Monoclinic Au3In2Pb from first principles

This crystal was derived from Au3In2Sn (C2; itself made from Au5Sn by substitution) by replacing Sn by Pb.

How was it computed?
PBE: plane-wave DFT (VASP), gave the structure

Computing times, on virtual CPUs of a shared server
Method | k-points | One run
PBE (VASP) | 8×8×6 | 3 min on 2 CPUs
One run is the wall time to compute the 6-atom cell from scratch, at fixed geometry with those k-points, plus any analysis of its bands, orbitals and charges, which differs between methods.

A machine-learned potential finds that this structure, once disturbed, distorts and gains at least 78 meV per atom. The relaxed crystal lies within 0.1 Å of the higher symmetry P-3m1. In a test of crystals so near a higher symmetry, about one in twenty had stopped over 1 meV per atom short of its minimum. The density of states is a broadened average over interpolated bands, and can be 20% or more from the value at the Fermi level itself. The k-mesh alone can make changes of about 3% in the density of states, so its trend here is hardly resolved.

Where are the atoms?
The crystal is monoclinic (C2). Its primitive cell in extended XYZ format, in Å:
6
Lattice="4.4062 -2.635 1.1938 4.4062 2.635 1.1938 -1.5489 0 5.7519" pbc="T T T"
In 5.159 -0.434 4.254
In 2.105 -0.434 3.886
Pb 4.406 2.191 1.194
Au 4.355 -0.444 7.239
Au 3.632 2.201 4.07
Au 2.909 -0.444 0.901

What does the calculation predict?
Property | PBE
Formation energy (eV/atom) | −0.061
Volume per atom (Å³) | 23.88
Density of states at E_F (states/eV per atom) | 0.39

It has no band gap in PBE. The machine-learned potential PET-OMAD-S has no result, as it relaxes the crystal to another structure.